Relaxed structures: Y3Rh8Ga

One point defect at a time was put into Y3Rh8Ga: Y vacancy (next to 3 Ga, 12 Rh and 1 Y); Rh vacancy (site 1 of 4). The perfect cell has 36 atoms. Its lattice was held, and the atoms relaxed.

Y3Rh8Ga (Cm), relaxed in PBEsol:
{"group": "Cm", "cell": {"a": 9.041, "b": 5.22, "c": 9.023, "beta": 109.51}, "sites": [["Ga", "2a", 0.3637, 0, 0.0907], ["Rh", "2a", 0.183, 0, 0.5494], ["Rh", "2a", 0.1834, 0.5, 0.0507], ["Rh", "2a", 0.4318, 0.5, 0.2958], ["Rh", "2a", 0.4331, 0, 0.8012], ["Rh", "4b", 0.1819, 0.25, 0.296], ["Rh", "4b", 0.1844, 0.2488, 0.8017], ["Y", "2a", 0.3706, 0.5, 0.6118], ["Y", "2a", 0.4874, 0, 0.4622], ["Y", "2a", 0.4997, 0.5, 0.9987]]}

A neutral Y vacancy (next to 3 Ga, 12 Rh and 1 Y) in Y3Rh8Ga (Cm), 36-atom cell, relaxed in PBEsol:
35
Lattice="-2.61 -1.5069 -8.5043 -7.8301 4.5207 0 7.8301 4.5207 0" pbc="T T T"
Y -5.224 3.015 -8.431
Y -0.001 3.01 -8.431
Rh -0.006 -0.004 -8.061
Rh -2.625 4.541 -8.071
Rh 2.62 4.497 -8.071
Ga -2.604 0.428 -7.984
Ga 3.517 2.031 -7.998
Ga -0.932 6.572 -7.984
Rh -1.31 -0.756 -5.983
Rh 3.93 3.756 -6.005
Rh -2.612 6.046 -6.005
Rh -5.198 1.492 -5.941
Rh -0.02 1.485 -5.916
Rh -6.554 3.76 -5.916
Rh -3.912 3.789 -5.935
Rh -1.307 3.794 -5.941
Rh 1.325 3.759 -5.935
Y -2.597 1.522 -4.61
Y 2.571 1.485 -4.609
Y 0.02 6.032 -4.61
Rh -5.23 3.019 -3.806
Rh -0.001 3.002 -3.806
Rh 5.226 3.017 -3.844
Y -2.609 4.529 -3.27
Y 2.618 4.517 -3.27
Y -0.003 -0.002 -3.025
Rh -3.899 2.257 -1.678
Rh -1.317 2.297 -1.679
Rh 1.325 2.293 -1.687
Rh 3.909 2.257 -1.68
Rh -5.182 4.522 -1.687
Rh 0.005 4.537 -1.678
Rh 5.187 4.522 -1.71
Rh -1.32 6.752 -1.71
Rh 1.331 6.752 -1.679

A neutral Rh vacancy (site 1 of 4) in Y3Rh8Ga (Cm), 36-atom cell, relaxed in PBEsol:
35
Lattice="-2.61 -1.5069 -8.5043 -7.8301 4.5207 0 7.8301 4.5207 0" pbc="T T T"
Y -5.169 3.043 -8.498
Rh 0.043 0.092 -8.085
Rh 2.711 4.512 -8.085
Ga -2.677 1.31 -7.786
Ga 2.406 1.548 -7.786
Ga 0.123 6.099 -7.62
Rh -1.276 -0.732 -6.049
Rh -5.194 1.523 -6.003
Rh -6.498 3.782 -6.003
Rh -3.853 3.803 -5.987
Rh -1.293 3.827 -5.995
Rh 1.338 3.781 -6.049
Rh -2.552 6.008 -5.995
Rh 0.033 1.537 -5.94
Rh 3.958 3.78 -5.94
Y -2.583 1.51 -4.599
Y 2.626 1.528 -4.599
Y 0.045 6.054 -4.56
Rh -5.175 3.04 -3.834
Rh 0.003 3.143 -3.835
Rh -2.496 7.472 -3.835
Y 0.014 0.026 -3.303
Y -2.63 4.509 -3.278
Y 2.64 4.52 -3.303
Rh -1.357 2.218 -1.802
Rh 3.852 2.237 -1.802
Rh 1.234 6.74 -1.805
Rh 1.239 2.233 -1.68
Rh 5.163 4.477 -1.68
Rh -3.975 2.254 -1.588
Rh -5.256 4.472 -1.588
Rh -0.042 4.507 -1.579
Rh -1.338 6.751 -1.579
Y 2.47 4.574 -0.005
Y -0.024 8.893 -0.005
